Relaxed structures: ScInGa2O6

In ScInGa2O6, every Ga atom was replaced by Al, Y, La or Bi. Each began in the structure of ScInGa2O6, and the atoms and the lattice relaxed within its symmetry.

ScInGa2O6 (R3), relaxed in LDA (CP2K):
{"group": "R3", "cell": {"a": 5.189, "c": 13.663}, "sites": [["Ga", "3a", 0, 0, 0.1465], ["Ga", "3a", 0, 0, 0.644], ["In", "3a", 0, 0, 0.3633], ["O", "9b", 0.018, 0.377, 0.9133], ["O", "9b", 0.0237, 0.6318, 0.4155], ["Sc", "3a", 0, 0, 0.8599]]}

ScAl2InO6 (R3), relaxed in PBE (VASP):
{"group": "R3", "cell": {"a": 5.155, "c": 13.434}, "sites": [["Al", "3a", 0, 0, 0.1506], ["Al", "3a", 0, 0, 0.6474], ["In", "3a", 0, 0, 0.3693], ["O", "9b", 0.0099, 0.3913, 0.9101], ["O", "9b", 0.0146, 0.6113, 0.4124], ["Sc", "3a", 0, 0, 0.8651]]}

ScY2InO6 (R3), relaxed in PBE (VASP):
{"group": "R3", "cell": {"a": 5.64, "c": 14.786}, "sites": [["In", "3a", 0, 0, 0.356], ["O", "9b", 0.0486, 0.3523, 0.9173], ["O", "9b", 0.0538, 0.6859, 0.4198], ["Sc", "3a", 0, 0, 0.8547], ["Y", "3a", 0, 0, 0.1396], ["Y", "3a", 0, 0, 0.6384]]}

ScY2InO6 (R3), relaxed in LDA (CP2K):
{"group": "R3", "cell": {"a": 5.543, "c": 14.342}, "sites": [["In", "3a", 0, 0, 0.3568], ["O", "9b", 0.0514, 0.3531, 0.9177], ["O", "9b", 0.0571, 0.6871, 0.4204], ["Sc", "3a", 0, 0, 0.8549], ["Y", "3a", 0, 0, 0.138], ["Y", "3a", 0, 0, 0.6363]]}

ScLa2InO6 (R3), relaxed in PBE (VASP):
{"group": "R3", "cell": {"a": 5.847, "c": 14.473}, "sites": [["In", "3a", 0, 0, 0.646], ["La", "3a", 0, 0, 0.3779], ["La", "3a", 0, 0, 0.8777], ["O", "9b", 0.0093, 0.4061, 0.4099], ["O", "9b", 0.0236, 0.6124, 0.9075], ["Sc", "3a", 0, 0, 0.1462]]}

ScLa2InO6 (R3), relaxed in LDA (CP2K):
{"group": "R3", "cell": {"a": 5.766, "c": 13.922}, "sites": [["In", "3a", 0, 0, 0.354], ["La", "3a", 0, 0, 0.1158], ["La", "3a", 0, 0, 0.6156], ["O", "9b", 0.0757, 0.3395, 0.9257], ["O", "9b", 0.0819, 0.7266, 0.428], ["Sc", "3a", 0, 0, 0.8535]]}

ScInBi2O6 (R3), relaxed in LDA (CP2K):
{"group": "R3", "cell": {"a": 5.749, "c": 14.339}, "sites": [["Bi", "3a", 0, 0, 0.1372], ["Bi", "3a", 0, 0, 0.6371], ["In", "3a", 0, 0, 0.357], ["O", "9b", 0.0885, 0.3542, 0.9179], ["O", "9b", 0.0916, 0.7235, 0.4198], ["Sc", "3a", 0, 0, 0.8557]]}

ScAl2InO6 (R3), held on the lattice of ScInGa2O6, relaxed in PBE (VASP):
{"group": "R3", "cell": {"a": 5.28, "c": 14.014}, "sites": [["Al", "3a", 0, 0, 0.149], ["Al", "3a", 0, 0, 0.6452], ["In", "3a", 0, 0, 0.3639], ["O", "9b", 0.0102, 0.3859, 0.9124], ["O", "9b", 0.0151, 0.6171, 0.415], ["Sc", "3a", 0, 0, 0.8598]]}

ScAl2InO6 (R3), held on the lattice of ScInGa2O6, relaxed in LDA (CP2K):
{"group": "R3", "cell": {"a": 5.189, "c": 13.664}, "sites": [["Al", "3a", 0, 0, 0.1502], ["Al", "3a", 0, 0, 0.6465], ["In", "3a", 0, 0, 0.3658], ["O", "9b", 0.0114, 0.3873, 0.9113], ["O", "9b", 0.0169, 0.6164, 0.4141], ["Sc", "3a", 0, 0, 0.8612]]}
